Relaxed structures: HfTiSi4

Films of HfTiSi4 with (001) faces were cut to different thicknesses. Each has the bulk's composition, and bare surfaces. Indices refer to the conventional cell of the ordered crystal (P2/c). The in-plane lattice was held at the bulk's, and all atoms relaxed.

The (001) surface of HfTiSi4 (P2/c), 6.1 Å film, relaxed in PBE (VASP):
12
Lattice="6.0809 0 0 0 4.9323 0 0 0 17.9932" pbc="T T F"
Si 1.849 0.808 6.508
Si 5.436 1.863 6.708
Hf 2.967 3.135 7.402
Ti 0.001 4.35 7.595
Si 3.937 0.631 8.351
Si 0.963 1.842 8.551
Si 4.907 3.091 9.443
Si 1.933 4.302 9.642
Ti 5.869 0.583 10.398
Hf 2.903 1.797 10.591
Si 0.433 3.07 11.285
Si 4.021 4.125 11.485

The (001) surface of HfTiSi4 (P2/c), 9.1 Å film, relaxed in PBE (VASP):
18
Lattice="6.0809 0 0 0 4.9323 0 0 0 21.0351" pbc="T T F"
Si 1.879 0.717 6.551
Si 5.525 1.801 6.603
Hf 2.955 3.076 7.385
Ti 6.039 4.274 7.561
Si 3.971 0.592 8.333
Si 0.858 1.838 8.551
Si 4.953 3.106 9.528
Si 1.882 4.31 9.492
Ti 5.923 0.575 10.518
Hf 2.882 1.799 10.518
Si 0.811 3.106 11.507
Si 3.882 4.31 11.543
Si 4.906 1.838 12.484
Si 1.793 0.592 12.703
Ti 5.806 4.274 13.475
Hf 2.809 3.076 13.65
Si 0.239 1.801 14.432
Si 3.885 0.717 14.484

The (001) surface of HfTiSi4 (P2/c), 12.2 Å film, relaxed in PBE (VASP):
24
Lattice="6.0809 0 0 0 4.9323 0 0 0 24.077" pbc="T T F"
Si 1.869 0.766 6.532
Si 5.525 1.841 6.596
Hf 2.95 3.124 7.384
Ti 6.047 4.317 7.555
Si 3.989 0.643 8.331
Si 0.865 1.872 8.543
Si 4.985 3.143 9.537
Si 1.886 4.352 9.505
Ti 5.912 0.626 10.532
Hf 2.883 1.849 10.493
Si 0.742 3.121 11.497
Si 3.885 4.337 11.506
Si 1.774 0.596 12.571
Si 4.917 1.811 12.58
Ti 5.828 4.306 13.545
Hf 2.776 3.084 13.584
Si 0.674 1.789 14.54
Si 3.773 0.58 14.572
Si 4.794 3.061 15.534
Si 1.669 4.29 15.746
Ti 5.693 0.615 16.522
Hf 2.709 1.809 16.693
Si 0.133 3.091 17.481
Si 3.79 4.166 17.545
